Computed properties of Ti2PdAg (Pmm2)

This crystal was modelled from Ti2PdAu (Pmm2; itself made from TiAu by substitution) by replacing Au by Ag.

Method
We optimised the atoms and lattice with plane-wave PBEsol in VASP, keeping the symmetry. For comparison we relaxed it with the machine-learned potential MACE-MPA-0.

Computing times, on virtual CPUs of a shared server
Method | k-points | One run
PBEsol (VASP) | 12×8×7 | 4.8 min on 1 CPU
MACE-MPA-0 | n/a | under 1 s on 1 CPU
One run is the wall time to compute the 4-atom cell from scratch, at fixed geometry with those k-points, plus any analysis of its bands, orbitals and charges, which differs between methods.

The density of states is a broadened average over interpolated bands, and can be 20% or more from the value at the Fermi level itself. The Fermi velocity is from interpolated bands, which at times puts it 10 to 20% too low. The spins were started parallel, and another order may lie lower.

Structure
The crystal is orthorhombic (Pmm2). Its primitive cell in extended XYZ format, in Å:
4
Lattice="0 0 -2.7461 0 4.626 0 4.9178 0 0" pbc="T T T"
Ti 0.942 0 0
Ti 3.998 2.313 0
Pd 1.571 2.313 -1.373
Ag 3.325 0 -1.373

Properties
Formation energy (eV/atom): PBEsol gives −0.241, MACE-MPA-0 gives −0.206
Spin moment per atom (μB): PBEsol gives 0.05
Volume per atom (Å³): PBEsol gives 15.62, MACE-MPA-0 gives 16.31
Bulk modulus (GPa): MACE-MPA-0 gives 130
Density of states at E_F (states/eV per atom): PBEsol gives 1.18
Mean Fermi velocity (10⁵ m/s): PBEsol gives 2.5

It has no band gap in PBEsol, and the states at the Fermi level are mainly Ti d. With 16×10×9 k-points in place of 12×8×7, PBEsol gives a spin moment per atom of 0.00 μB.

Stability
At 0 K, MACE-MPA-0 finds no imaginary vibration in a supercell of 64 atoms.